Relaxed structures: Zr2FeB2

Shear strain was applied to Zr2FeB2 between [001] and [100]. The strain is the decrease of the right angle between them, in hundredths of a radian. Indices refer to the conventional cell of the ordered crystal (P4/mbm). Only the atoms relaxed in the strained cells.

Zr2FeB2 (P4/mbm), +1.2% shear strain between [001] and [100], spin-polarized, relaxed in PBE (VASP):
{"group": "P2_1/c", "cell": {"a": 3.444, "b": 6.072, "c": 6.072, "beta": 90.69}, "sites": [["B", "4e", 0.0001, 0.1059, 0.6059], ["Fe", "2a", 0, 0, 0], ["Zr", "4e", 0.4996, 0.1833, 0.3167]]}

Zr2FeB2 (P4/mbm), +2.4% shear strain between [001] and [100], spin-polarized, relaxed in PBE (VASP):
{"group": "P2_1/c", "cell": {"a": 3.445, "b": 6.072, "c": 6.073, "beta": 91.38}, "sites": [["B", "4e", 0.0002, 0.1058, 0.6059], ["Fe", "2a", 0, 0, 0], ["Zr", "4e", 0.4992, 0.1833, 0.3167]]}

Zr2FeB2 (P4/mbm), +3.6% shear strain between [001] and [100], spin-polarized, relaxed in PBE (VASP):
{"group": "P2_1/c", "cell": {"a": 3.445, "b": 6.072, "c": 6.073, "beta": 92.06}, "sites": [["B", "4e", 0.0004, 0.1056, 0.606], ["Fe", "2a", 0, 0, 0], ["Zr", "4e", 0.4987, 0.1833, 0.3167]]}
